Relaxed structures: Ta3W2Mo

The amount of Ag in Ta3W2Mo was varied, by putting it in place of one Mo atom in cells of 36 and 24 atoms. In each cell the atoms and the lattice relaxed.

Ta3W2Mo (Cmmm), relaxed in r2SCAN+SOC:
{"group": "Cmmm", "cell": {"a": 4.568, "b": 13.651, "c": 6.437}, "sites": [["Mo", "4j", 0, 0.1659, 0.5], ["Ta", "4k", 0, 0, 0.2505], ["Ta", "8n", 0, 0.3329, 0.2512], ["W", "2b", 0, 0.5, 0], ["W", "2c", 0, 0.5, 0.5], ["W", "4i", 0, 0.1668, 0]]}

Ta3W2Mo (Cmmm), relaxed in HSEsol:
{"group": "Cmmm", "cell": {"a": 4.54, "b": 13.516, "c": 6.388}, "sites": [["Mo", "4j", 0, 0.166, 0.5], ["Ta", "4k", 0, 0, 0.2509], ["Ta", "8n", 0, 0.3328, 0.2516], ["W", "2b", 0, 0.5, 0], ["W", "2c", 0, 0.5, 0.5], ["W", "4i", 0, 0.1668, 0]]}

Ta3W2Mo (Cmmm), relaxed in HSE06:
{"group": "Cmmm", "cell": {"a": 4.568, "b": 13.619, "c": 6.427}, "sites": [["Mo", "4j", 0, 0.1659, 0.5], ["Ta", "4k", 0, 0, 0.2508], ["Ta", "8n", 0, 0.3328, 0.2517], ["W", "2b", 0, 0.5, 0], ["W", "2c", 0, 0.5, 0.5], ["W", "4i", 0, 0.1668, 0]]}

Ag substituting for Mo in Ta3W2Mo (Cmmm), 16.7% Ag, relaxed in r2SCAN:
36
Lattice="-4.5602 0 6.4524 2.2805 -6.8498 6.4526 2.2805 6.8498 6.4526" pbc="T T T"
Ta -0.002 -0.003 1.61
Mo 0.014 -2.289 3.229
Ta 0 -0.005 4.827
W -2.282 0.011 6.439
W 0 -2.286 6.453
W 2.283 0.011 6.466
W 0 2.284 6.453
W 2.283 4.554 6.465
Ta 0.05 -4.563 8.04
Ta -2.275 -2.241 8.047
Ta 2.233 2.286 8.04
Ta 2.277 -2.285 8.069
Ta 0.001 -0.005 8.079
Ta -2.283 2.287 8.073
Ta 0.002 4.566 8.083
W -0.008 -6.839 9.676
Ag -2.28 -4.566 9.679
Mo 2.278 -4.574 9.671
Mo -0.014 -2.289 9.676
W -2.28 -0.003 9.679
W 2.289 0.01 9.682
Mo 0.003 2.276 9.687
Ta 0.048 -4.564 11.318
Ta 2.278 -2.284 11.275
Ta -2.284 -2.241 11.31
Ta 0.003 -0.003 11.295
Ta -2.276 2.287 11.284
Ta 2.231 2.286 11.317
Ta 0.004 4.565 11.289
W -2.272 -4.565 12.879
W -0.002 -2.296 12.893
W 2.281 -0.001 12.905
W -0.007 2.285 12.931
Ta 0.005 -0.043 14.503
Mo 0.001 -2.273 16.131
Ta -0.004 -0.043 17.76

Ag substituting for Mo in Ta3W2Mo (Cmmm), 16.7% Ag, relaxed in PBEsol:
36
Lattice="-4.5387 0 6.4134 2.2661 -6.8084 6.4111 2.2661 6.8084 6.4111" pbc="T T T"
Ta -0.002 -0.002 1.599
Mo 0.008 -2.272 3.209
Ta -0.001 -0.004 4.798
W -0.002 -2.272 6.412
W -2.273 0.01 6.398
W 2.268 0.01 6.426
W -0.002 2.27 6.412
W 2.268 4.528 6.424
Ta 0.039 -4.536 7.993
Ta 2.264 -2.272 8.015
Ta -2.268 -2.233 8.001
Ta -0.003 -0.004 8.026
Ta -2.273 2.274 8.022
Ta 2.223 2.273 7.996
Ta -0.002 4.537 8.03
W -0.008 -6.802 9.615
Ag -2.271 -4.537 9.619
Mo 2.263 -4.545 9.608
Mo -0.012 -2.272 9.615
W -2.271 -0.003 9.619
W 2.27 0.007 9.62
Mo -0.001 2.264 9.627
Ta 0.039 -4.536 11.239
Ta 2.264 -2.271 11.205
Ta -2.275 -2.233 11.236
Ta -0.003 -0.002 11.225
Ta -2.27 2.274 11.215
Ta 2.223 2.273 11.241
Ta -0.002 4.536 11.22
W -2.265 -4.538 12.799
W -0.007 -2.28 12.81
W 2.264 0 12.823
W -0.012 2.271 12.849
Ta -0.002 -0.038 14.415
Mo -0.005 -2.261 16.03
Ta -0.009 -0.038 17.645

Ag substituting for Mo in Ta3W2Mo (Cmmm), 16.7% Ag, relaxed in r2SCAN+SOC:
36
Lattice="-4.5599 0 6.4537 2.2798 -6.8483 6.4536 2.2798 6.8483 6.4536" pbc="T T T"
Ta -0.003 -0.003 1.612
Mo 0.015 -2.288 3.229
Mo -0.003 2.274 3.22
Ta -0.001 -0.005 4.827
W -2.282 0.011 6.441
W 0 -2.285 6.454
W 2.282 0.011 6.467
W 0 2.284 6.454
W 2.282 4.554 6.465
Ta 0.051 -4.562 8.042
Ta -2.275 -2.24 8.048
Ta 2.232 2.286 8.041
Ta 2.276 -2.285 8.072
Ta 0.001 -0.005 8.08
Ta -2.283 2.288 8.076
Ta 0.003 4.565 8.085
W -0.009 -6.838 9.678
Ag -2.28 -4.565 9.68
Mo -0.015 -2.288 9.678
W -2.28 -0.003 9.68
W 2.288 0.011 9.683
Mo 0.002 2.274 9.687
Ta 0.048 -4.562 11.32
Ta 2.277 -2.284 11.276
Ta -2.285 -2.24 11.313
Ta 0.002 -0.003 11.296
Ta -2.277 2.288 11.285
Ta 2.229 2.287 11.319
Ta 0.004 4.563 11.289
W -2.273 -4.564 12.882
W -0.003 -2.295 12.896
W 2.28 -0.001 12.907
W -0.008 2.285 12.933
Ta 0.004 -0.044 14.505
Mo 0 -2.271 16.134
Ta -0.005 -0.044 17.763

Ag substituting for Mo in Ta3W2Mo (Cmmm), 16.7% Ag, relaxed in HSEsol:
36
Lattice="-4.52 0 6.4038 2.2631 -6.8003 6.406 2.2631 6.8003 6.406" pbc="T T T"
Ta -0.003 -0.004 1.603
Mo 0.019 -2.277 3.205
Ta 0 -0.007 4.786
W 0.002 -2.269 6.405
W -2.262 0.012 6.39
W 2.266 0.012 6.42
W 0.002 2.268 6.405
W 2.266 4.52 6.419
Ta 0.063 -4.528 7.979
Ta 2.259 -2.269 8.016
Ta -2.253 -2.219 7.986
Ta 0.004 -0.007 8.025
Ta -2.263 2.273 8.018
Ta 2.208 2.272 7.978
Ta 0.005 4.533 8.03
W -0.008 -6.786 9.605
Mo 2.261 -4.541 9.6
Mo -0.015 -2.277 9.606
W -2.258 -0.004 9.607
W 2.276 0.015 9.611
Mo 0.007 2.259 9.616
Ta 0.059 -4.529 11.239
Ta 2.262 -2.267 11.187
Ta -2.263 -2.219 11.228
Ta 0.008 -0.004 11.208
Ta -2.253 2.273 11.196
Ta 2.204 2.273 11.238
Ta 0.009 4.532 11.201
W -2.249 -4.532 12.782
W 0.001 -2.28 12.798
W 2.265 0 12.811
W -0.004 2.269 12.839
Ta 0.01 -0.051 14.394
Mo 0.005 -2.256 16.013
Ag 0.005 2.265 16.013
Ta 0 -0.051 17.633

Ag substituting for Mo in Ta3W2Mo (Cmmm), 16.7% Ag, relaxed in HSE06:
36
Lattice="-4.5475 0 6.4453 2.2798 -6.8473 6.4496 2.2798 6.8473 6.4496" pbc="T T T"
Ta -0.004 -0.005 1.615
Mo 0.021 -2.293 3.226
Mo -0.001 2.274 3.217
Ta 0.001 -0.007 4.817
W 0.004 -2.285 6.448
W -2.274 0.012 6.433
W 0.004 2.284 6.448
W 2.282 0.012 6.463
W 2.283 4.551 6.461
Ta 0.071 -4.559 8.031
Ta -2.265 -2.231 8.037
Ta 2.222 2.287 8.029
Ta 2.275 -2.284 8.072
Ta 0.007 -0.007 8.079
Ta -2.276 2.289 8.073
Ta 0.009 4.565 8.085
W -0.006 -6.832 9.67
Mo -0.013 -2.293 9.67
W -2.27 -0.004 9.671
W 2.294 0.015 9.676
Mo 0.01 2.274 9.68
Ta 0.065 -4.56 11.317
Ta 2.279 -2.282 11.261
Ta -2.275 -2.231 11.305
Ta 0.012 -0.005 11.282
Ta -2.264 2.289 11.269
Ta 2.217 2.289 11.315
Ta 0.013 4.563 11.274
W -2.26 -4.563 12.868
W 0.005 -2.297 12.885
W 2.284 -0.001 12.898
W 0 2.285 12.923
Ta 0.015 -0.054 14.488
Mo 0.01 -2.27 16.12
Ag 0.01 2.28 16.12
Ta 0.005 -0.054 17.753

Ag substituting for Mo in Ta3W2Mo (Cmmm), 25% Ag, relaxed in r2SCAN:
24
Lattice="2.2862 -6.8543 0 4.5694 -0.001 6.4485 -4.5694 0.001 6.4485" pbc="T T T"
Ta 0.007 -0.049 1.599
W 0.011 -6.851 3.224
W 4.562 -6.846 3.224
Ag 2.286 -4.568 3.224
Mo 0.014 -2.29 3.224
Ta -2.28 -2.29 4.824
Ta 0.007 -0.049 4.849
Ta -0.045 -4.575 4.862
Ta 4.617 -4.56 4.862
Ta 2.278 -2.236 4.851
W 0.003 -6.844 6.434
W 2.286 -4.568 6.412
W 4.569 -2.297 6.436
W 4.572 -6.845 6.463
W -2.284 -4.567 6.485
W -0.001 -2.296 6.461
Ta 0.048 -4.558 8.035
Ta 4.524 -4.576 8.035
Ta -2.292 -2.235 8.046
Ta 2.29 -2.291 8.073
Ta -0.004 0 8.068
Mo 2.286 -4.576 9.673
Mo -0.014 -2.284 9.673
Ta -0.004 0 11.278

Ag substituting for Mo in Ta3W2Mo (Cmmm), 25% Ag, relaxed in PBEsol:
24
Lattice="2.2698 -6.815 0 4.5424 0.0009 6.4078 -4.5424 -0.0009 6.4078" pbc="T T T"
Ta 0.006 -0.044 1.591
W 4.534 -6.807 3.204
Ag 2.27 -4.541 3.204
Mo 0.011 -2.277 3.204
W -2.266 -0.001 3.204
Ta -0.043 -4.549 4.828
Ta 4.583 -4.532 4.828
Ta -2.266 -2.279 4.796
Ta 2.264 -2.229 4.818
Ta 0.006 -0.044 4.817
W 0 -6.806 6.394
W 4.542 -6.805 6.421
W -2.272 -4.543 6.442
W 2.27 -4.542 6.373
W -0.002 -2.283 6.419
W 4.541 -2.282 6.396
Ta 2.265 -6.814 8.014
Ta 0.041 -4.533 7.988
Ta 4.5 -4.548 7.988
Ta 2.276 -2.278 8.019
Ta -2.279 -2.23 7.997
Mo 2.27 -4.548 9.612
Mo -0.009 -2.267 9.612
Ta 2.265 -6.814 11.209

Ag substituting for Mo in Ta3W2Mo (Cmmm), 25% Ag, relaxed in r2SCAN+SOC:
24
Lattice="2.2849 -6.8529 0 4.5684 -0.0005 6.4499 -4.5684 0.0005 6.4499" pbc="T T T"
Ta 0.007 -0.05 1.6
W 0.01 -6.849 3.225
W 4.561 -6.843 3.225
Ag 2.285 -4.567 3.225
Mo 0.014 -2.288 3.225
Ta -2.28 -2.291 4.824
Ta 0.007 -0.05 4.85
Ta -0.047 -4.573 4.863
Ta 4.616 -4.558 4.863
Ta 2.277 -2.235 4.853
W 0.002 -6.843 6.436
W 2.285 -4.567 6.414
W 4.568 -2.296 6.438
W 4.57 -6.844 6.464
W -2.284 -4.567 6.486
W -0.001 -2.296 6.462
Ta 0.048 -4.558 8.037
Ta 4.522 -4.574 8.037
Ta -2.291 -2.234 8.047
Ta 2.288 -2.291 8.075
Ta -0.004 0 8.07
Mo 2.285 -4.577 9.675
Mo -0.015 -2.283 9.675
Ta -0.004 0 11.28

Ag substituting for Mo in Ta3W2Mo (Cmmm), 25% Ag, relaxed in HSEsol:
24
Lattice="2.2733 -6.8059 0 4.5337 -0.0043 6.399 -4.5337 0.0043 6.399" pbc="T T T"
Ta 0.008 -0.057 1.586
W 0.021 -6.797 3.2
W 4.53 -6.798 3.2
Ag 2.271 -4.539 3.2
Mo 0.018 -2.274 3.2
Ta -0.051 -4.54 4.827
Ta 4.594 -4.526 4.827
Ta -2.261 -2.271 4.78
Ta 2.261 -2.215 4.814
Ta 0.008 -0.057 4.813
W 0.008 -6.793 6.382
W 4.541 -6.797 6.416
W -2.263 -4.532 6.44
W 2.271 -4.536 6.358
W 0.001 -2.28 6.414
W 4.535 -2.285 6.384
Ta 0.06 -4.522 7.972
Ta 4.483 -4.544 7.971
Ta 2.272 -2.276 8.018
Ta -2.273 -2.21 7.984
Ta -0.003 -0.002 8.012
Mo 2.271 -4.544 9.599
Mo -0.019 -2.271 9.599
Ta -0.003 -0.002 11.185

Ag substituting for Mo in Ta3W2Mo (Cmmm), 25% Ag, relaxed in HSE06:
24
Lattice="2.2892 -6.8508 0 4.5634 -0.005 6.4446 -4.5634 0.005 6.4446" pbc="T T T"
Ta 0.008 -0.061 1.596
W 0.022 -6.842 3.222
W 4.561 -6.843 3.222
Ag 2.286 -4.569 3.222
Mo 0.019 -2.288 3.222
Ta -2.276 -2.286 4.812
Ta 0.008 -0.061 4.848
Ta -0.054 -4.57 4.863
Ta 4.627 -4.556 4.862
Ta 2.276 -2.226 4.85
W 0.008 -6.838 6.428
W 2.287 -4.566 6.405
W 4.565 -2.301 6.431
W 4.572 -6.843 6.461
W -2.277 -4.561 6.484
W 0.002 -2.296 6.459
Ta 0.064 -4.551 8.027
Ta 4.51 -4.575 8.027
Ta -2.287 -2.221 8.039
Ta 2.287 -2.291 8.077
Ta -0.003 -0.002 8.071
Mo 2.286 -4.575 9.667
Mo -0.019 -2.286 9.667
Ta -0.003 -0.002 11.263
